Computed properties of Au5Bi (P2/m)

This crystal was modelled from Au5In (R32; itself a constructed crystal) by relaxing it anew from a structure of space group P2/m, then replacing In by Bi.

How was it computed?
The geometry is from PBEsol (420 eV cutoff) under symmetry constraints. Values from the hybrid HSE06, r2SCAN and the hybrid HSE12 follow a separate relaxation.

Computing times, on virtual CPUs of a shared AMD EPYC server
Method | k-points | One run
PBEsol | 9×9×6 | 52 s on 1 CPU
r2SCAN | 9×9×6 | 46 s on 1 CPU
HSE06 | 7×7×5 | 47 s on 4 CPUs
HSE12 | 7×7×5 | 52 s on 4 CPUs
One run is the wall time to compute the 6-atom cell from scratch, at fixed geometry with those k-points, plus any analysis of its bands, orbitals and charges, which differs between methods.

The relaxed crystal lies within 0.1 Å of the higher symmetry Cmmm. In a test of crystals so near a higher symmetry, about one in twenty had stopped over 1 meV per atom short of its minimum. PBEsol: This metal's shear constants change too much with the k-mesh or smearing to give. HSE06 tends to make a metal's bands too wide and its moments too large, so a GGA is often nearer to measurement. HSE12 tends to make a metal's bands too wide and its moments too large, so a GGA is often nearer to measurement. HSE12 is a refit of the screened hybrid HSE06, with more exact exchange. The density of states is a broadened average over interpolated bands, and can be 20% or more from the value at the Fermi level itself.

What does the calculation predict?
Property | PBEsol | HSE06 | r2SCAN | HSE12
Formation energy (eV/atom) | 0.051 | 0.057 | 0.082 | n/a
Volume per atom (Å³) | 18.86 | 19.46 | 19.51 | 19.44
Bulk modulus (GPa) | 135 | n/a | 111 | n/a
Density of states at E_F (states/eV per atom) | 0.31 | 0.28 | 0.29 | 0.26
Highest phonon at Γ (cm⁻¹) | 125 | 112 | 118 | 113

It has no band gap in PBEsol, and the states at the Fermi level are mainly Au s and Au d. It has none in HSE06 or HSE12 either. The machine-learned potential SevenNet-l3i5 has no result, as it relaxes the crystal to another structure.

What is known of its stability?
At 0 K, PBEsol finds no imaginary vibration at the zone centre. In PBEsol it is unstable against its elements.

Where are the atoms?
The crystal is monoclinic (P2/m). Its primitive cell in fractional coordinates:
a, b, c = 4.43, 4.112, 6.579 Å; α, β, γ = 90°, 109.18°, 90°
Bi 0.5 0.5 0
Au 0 0 0
Au 0.3229 0 0.6476
Au 0.6771 0 0.3524
Au 0.1685 0.5 0.3368
Au 0.8315 0.5 0.6632